Relaxed structures: AuIn2

In AuIn2, every In atom was replaced by Al or Ga. Each began in the structure of AuIn2, and the atoms and the lattice relaxed within its symmetry.

AuIn2 (P-3m1), relaxed in AM05 (VASP):
{"group": "P-3m1", "cell": {"a": 3.499, "c": 6.369}, "sites": [["Au", "1a", 0, 0, 0], ["In", "2d", "1/3", "2/3", 0.3081]]}

AuIn2 (P-3m1), relaxed in r2SCAN (our DFT code):
{"group": "P-3m1", "cell": {"a": 3.611, "c": 6.251}, "sites": [["Au", "1a", 0, 0, 0], ["In", "2d", "1/3", "2/3", 0.3055]]}

AuIn2 (P-3m1), relaxed in PBE (SIESTA):
{"group": "P-3m1", "cell": {"a": 3.609, "c": 6.47}, "sites": [["Au", "1a", 0, 0, 0], ["In", "2d", "1/3", "2/3", 0.6923]]}

AuAl2 (P-3m1), relaxed in PBEsol (our DFT code):
{"group": "P-3m1", "cell": {"a": 3.069, "c": 6.136}, "sites": [["Al", "2d", "1/3", "2/3", 0.6751], ["Au", "1a", 0, 0, 0]]}

AuAl2 (P-3m1), relaxed in AM05 (VASP):
{"group": "P-3m1", "cell": {"a": 3.048, "c": 6.164}, "sites": [["Al", "2d", "1/3", "2/3", 0.3256], ["Au", "1a", 0, 0, 0]]}

AuGa2 (P-3m1), relaxed in PBEsol (our DFT code):
{"group": "P-3m1", "cell": {"a": 3.182, "c": 5.921}, "sites": [["Au", "1a", 0, 0, 0], ["Ga", "2d", "1/3", "2/3", 0.3272]]}

AuGa2 (P-3m1), relaxed in AM05 (VASP):
{"group": "P-3m1", "cell": {"a": 3.129, "c": 6.035}, "sites": [["Au", "1a", 0, 0, 0], ["Ga", "2d", "1/3", "2/3", 0.3271]]}

AuGa2 (P-3m1), relaxed in r2SCAN (our DFT code):
{"group": "P-3m1", "cell": {"a": 3.27, "c": 5.806}, "sites": [["Au", "1a", 0, 0, 0], ["Ga", "2d", "1/3", "2/3", 0.6735]]}

AuGa2 (P-3m1), relaxed in PBE (SIESTA):
{"group": "P-3m1", "cell": {"a": 3.288, "c": 6.009}, "sites": [["Au", "1a", 0, 0, 0], ["Ga", "2d", "1/3", "2/3", 0.327]]}
